Relaxed structures: Fe3Co2

The outermost plane of Co on both faces of a (0001) film of Fe3Co2 was replaced by Ni, Pd or Pt. The film has 10 atoms in its cell. They relaxed, at the in-plane lattice that an earlier step gave it.

A (0001) film of Fe3Co2, about 8 Å thick ({111} on the underlying cubic axes), with Pt for the outermost Co, spin-polarized, relaxed in PBE (Quantum ESPRESSO):
10
Lattice="4.0186 0 0 -2.0093 3.4802 0 0 0 20.0049" pbc="T T F"
Pt 0 0 6.268
Fe 2.009 1.16 7.112
Fe 0 2.32 7.922
Fe 0 0 8.801
Co 2.009 1.16 9.565
Co 0 2.32 10.44
Fe 0 0 11.203
Fe 2.009 1.16 12.083
Fe 0 2.32 12.893
Pt 0 0 13.737
